Crystal record: UAu2Al2 (Cmme)

The starting structure is Materials Project mp-1080079.

Method
We optimised the atoms and lattice with plane-wave PBEsol in our DFT code, keeping the symmetry. We then ran the hybrid HSE06 (our DFT code) on the result.

Computing times, on virtual CPUs of a shared AMD EPYC server
Method | k-points | One run
PBEsol (our DFT code) | 7×7×3 | 84 s on 2 CPUs
TM (VASP) | 7×7×3 | not given
r2SCAN (VASP) | 7×7×3 | not given
HSE03 (our DFT code) | 7×7×3 | 6.1 min on 16 CPUs
HSE06 (our DFT code) | 7×7×3 | 3.3 min on 16 CPUs
One run is the wall time to compute the 10-atom cell from scratch, at fixed geometry with those k-points, plus any analysis of its bands, orbitals and charges, which differs between methods.

In compounds of U, Np and Pu the orbital moment opposes the spin and is usually the larger, so a spin moment doesn't compare with a measured moment. Several 5f metals to which DFT gives moments, such as δ-Pu and UAl2, really have no magnetic order. Spin-orbit coupling is strong in a 5f shell, and a method leaves it out unless its name or settings say otherwise. Spin-orbit coupling splits 5f bands by about 1 eV, so the gaps, masses and densities of states of a method without it are rough. PBEsol: Without a Hubbard U, the 5f levels lie too near the Fermi level, and PBEsol's volumes for magnetic 5f compounds are typically 4 to 5% below the measured ones. HSE06: A partly filled 5f shell can settle in one of several states, which need not be the lowest, nor the same in every cell. HSE06 tends to make a metal's bands too wide and its moments too large, so a GGA is often nearer to measurement. The density of states is a broadened average over interpolated bands, and can be 20% or more from the value at the Fermi level itself. Bulk UAu2Al2 was computed with parallel spins. At its relaxed geometry under PBEsol, the lower of two antiparallel starts ends about 25 meV per magnetic atom lower, so the moment, gap and stability given are not the ground state's.

Structure
The crystal is orthorhombic, Cmme (No. 67), with a = 5.996 Å, b = 6.066 Å, c = 10.489 Å. Its sites are Al 4b (1/4, 0, 1/2), 4g (0, 3/4, 0.1342); Au 4a (1/4, 0, 0), 4g (0, 1/4, 0.6332); U 4g (0, 1/4, 0.2482).

Stability
At 0 K, PBEsol finds no imaginary vibration at the zone centre.

Properties
Method | Formation energy (eV/atom) | Spin moment per atom (μB) | Volume per atom (Å³) | Density of states at E_F (states/eV per atom)
PBEsol | −0.270 | 0.47 | 19.07 | 1.91
HSE06 | n/a | 0.64 | n/a | 0.45

It has no band gap in PBEsol, and the states at the Fermi level are mainly U f. It has none in HSE03 or HSE06 either.